Relaxed structures: MoWN2

In MoWN2, one N atom in 16 (site 2 of 4) was replaced by C, O or S. All runs used one cell of 32 atoms, in which the atoms and the lattice relaxed.

C substituting for N (site 2 of 4) in MoWN2 (P3m1), 1 in 16, relaxed in PBE:
{"group": "P3m1", "cell": {"a": 5.724, "c": 11.505}, "sites": [["C", "1a", 0, 0, 0.6296], ["Mo", "1c", "2/3", "1/3", 0.7506], ["Mo", "1c", "2/3", "1/3", 0.997], ["Mo", "3d", 0.1662, 0.3324, 0.7509], ["Mo", "3d", 0.1666, 0.3332, 0.9977], ["N", "1a", 0, 0, 0.8718], ["N", "1b", "1/3", "2/3", 0.1308], ["N", "1b", "1/3", "2/3", 0.3661], ["N", "3d", 0.0007, 0.5003, 0.6283], ["N", "3d", 0.3332, 0.1666, 0.3688], ["N", "3d", 0.3334, 0.1667, 0.1315], ["N", "3d", 0.5009, 0.0019, 0.8717], ["W", "1c", "2/3", "1/3", 0.2488], ["W", "1c", "2/3", "1/3", 0.5016], ["W", "3d", 0.1649, 0.3297, 0.5035], ["W", "3d", 0.1668, 0.3337, 0.2489]]}

O substituting for N (site 2 of 4) in MoWN2 (P3m1), 1 in 16, relaxed in PBE:
{"group": "P3m1", "cell": {"a": 5.718, "c": 11.556}, "sites": [["Mo", "1c", "2/3", "1/3", 0.7517], ["Mo", "1c", "2/3", "1/3", 0.9987], ["Mo", "3d", 0.1658, 0.3316, 0.9978], ["Mo", "3d", 0.1702, 0.3404, 0.7542], ["N", "1a", 0, 0, 0.87], ["N", "1b", "1/3", "2/3", 0.1311], ["N", "1b", "1/3", "2/3", 0.3703], ["N", "3d", 0.0002, 0.5001, 0.8743], ["N", "3d", 0.0011, 0.5006, 0.6287], ["N", "3d", 0.333, 0.1665, 0.1312], ["N", "3d", 0.3333, 0.1666, 0.3681], ["O", "1a", 0, 0, 0.6259], ["W", "1c", "2/3", "1/3", 0.2485], ["W", "1c", "2/3", "1/3", 0.5025], ["W", "3d", 0.1663, 0.3326, 0.248], ["W", "3d", 0.1714, 0.3428, 0.4982]]}

S substituting for N (site 2 of 4) in MoWN2 (P3m1), 1 in 16, relaxed in PBE:
{"group": "P3m1", "cell": {"a": 5.773, "c": 11.609}, "sites": [["Mo", "1c", "2/3", "1/3", 0.7509], ["Mo", "1c", "2/3", "1/3", 0.9981], ["Mo", "3d", 0.1658, 0.3317, 0.9982], ["Mo", "3d", 0.1735, 0.3471, 0.7579], ["N", "1a", 0, 0, 0.8755], ["N", "1b", "1/3", "2/3", 0.1309], ["N", "1b", "1/3", "2/3", 0.3597], ["N", "3d", 0.0033, 0.5016, 0.6293], ["N", "3d", 0.3328, 0.1664, 0.132], ["N", "3d", 0.335, 0.1675, 0.3671], ["N", "3d", 0.5024, 0.0047, 0.8775], ["S", "1a", 0, 0, 0.6234], ["W", "1c", "2/3", "1/3", 0.2474], ["W", "1c", "2/3", "1/3", 0.5001], ["W", "3d", 0.1661, 0.3323, 0.2467], ["W", "3d", 0.1771, 0.3542, 0.496]]}
